Relaxed structures: VNiSi

The amount of Sb in VNiSi was varied, by putting it in place of one Si atom (next to 6 Ni and 3 V) in cells of 27 and 18 atoms. In each cell the atoms and the lattice relaxed.

Sb substituting for Si (next to 6 Ni and 3 V) in VNiSi (P-62m), 11.1% Sb, spin-polarized, not the ground state, relaxed in PBE (VASP):
{"group": "R3m", "cell": {"a": 10.391, "c": 11.016}, "sites": [["Ni", "9b", 0.0827, 0.1655, 0.3318], ["Ni", "9b", 0.0854, 0.1707, 0.6563], ["Ni", "9b", 0.086, 0.1719, 0.0126], ["Sb", "3a", 0, 0, 0.8349], ["Si", "3a", 0, 0, 0.1696], ["Si", "3a", 0, 0, 0.496], ["Si", "18c", 0.0012, 0.3345, 0.9998], ["V", "9b", 0.1871, 0.3741, 0.4982], ["V", "9b", 0.1922, 0.3844, 0.8339], ["V", "9b", 0.1941, 0.3883, 0.1674]]}

Sb substituting for Si (next to 6 Ni and 3 V) in VNiSi (P-62m), 16.7% Sb, spin-polarized, not the ground state, relaxed in PBE (VASP):
{"group": "P-62m", "cell": {"a": 6.001, "c": 7.445}, "sites": [["Ni", "6i", 0, 0.2561, 0.2671], ["Sb", "1a", 0, 0, 0], ["Si", "1b", 0, 0, 0.5], ["Si", "4h", "1/3", "2/3", 0.252], ["V", "3f", 0, 0.556, 0], ["V", "3g", 0, 0.58, 0.5]]}
